Relaxed structures: RhCu

The Cu and Rh atoms of RhCu were arranged in different patterns on the sites that they share. All patterns used one cell of 8 atoms, and the atoms and the lattice relaxed.

RhCu (Pmmn), relaxed in PBE (VASP):
{"group": "Pmmn", "origin": 2, "cell": {"a": 2.671, "b": 4.351, "c": 4.561}, "sites": [["Cu", "2a", 0.25, 0.25, 0.5734], ["Rh", "2b", 0.25, 0.75, 0.9247]]}
